Crystal record: TaW2Rh (Fm-3m)

This crystal was derived from TaW2Ag (Fm-3m; itself made from W by substitution) by replacing Ag by Cu, then replacing Cu by Rh.

Method
VASP relaxed the cell in PBEsol, with PBE PAW potentials (Rh_pv, Ta_pv, W_sv), a 500 eV cutoff, Gaussian smearing of 0.1 eV. A copy was also relaxed with the machine-learned potential PET-OMat-S and r2SCAN (GPAW).

Computing times, on virtual CPUs of a shared Intel Xeon server
Method | k-points | One run
PBEsol (VASP) | 10×10×10 | not given
r2SCAN (GPAW) | 10×10×10 | 2.3 min on 6 CPUs
RPA@PBEsol (VASP) | n/a | not given
PET-OMat-S | n/a | under 1 s on 1 CPU
One run is the wall time to compute the 4-atom cell from scratch, at fixed geometry with those k-points, plus any analysis of its bands, orbitals and charges, which differs between methods. The RPA's time for a cell covers about twenty starts of its program, on the primitive cell and several k-meshes, which count as one run.

The Fermi velocity is from interpolated bands, which at times puts it 10 to 20% too low. The density of states is a broadened average over interpolated bands, and can be 20% or more from the value at the Fermi level itself.

Structure
The crystal is cubic (Fm-3m). Its primitive cell in fractional coordinates:
a, b, c = 4.458, 4.458, 4.458 Å; α, β, γ = 60°, 60°, 60°
Rh 0 0 0
Ta 0.5 0.5 0.5
W 0.75 0.75 0.75
W 0.25 0.25 0.25

Properties
Formation energy (eV/atom): PBEsol gives 0.171, PET-OMat-S gives 0.182, r2SCAN gives 0.211
Volume per atom (Å³): PBEsol gives 15.67, PET-OMat-S gives 16.17, r2SCAN gives 16.00
Bulk modulus (GPa): PET-OMat-S gives 230
Density of states at E_F (states/eV per atom): PBEsol gives 1.37, r2SCAN gives 1.34
Highest phonon at Γ (cm⁻¹): PBEsol gives 190, PET-OMat-S gives 182
Mean Fermi velocity (10⁵ m/s): PBEsol gives 2.7, r2SCAN gives 2.7

It has no band gap in PBEsol, and the states at the Fermi level are mainly W d and Rh d. The hybrid HSE06 in the program VASP has no result, as it failed a test of convergence.

Stability
At 0 K, PBEsol finds no imaginary vibration at the zone centre, though PET-OMat-S finds it unstable, with imaginary vibration in a supercell of 32 atoms (down to 35i cm⁻¹). In PBEsol it is unstable against its elements. The RPA's numerical error is about 5 meV per atom in a crystal with a clear gap and 15 in one without (40 in a magnetic metal), or at times three times that, so it doesn't resolve smaller differences. In RPA@PBEsol (VASP), at the PBEsol geometry and so with some strain energy, this crystal's formation energy from the elements is 0.178 eV/atom.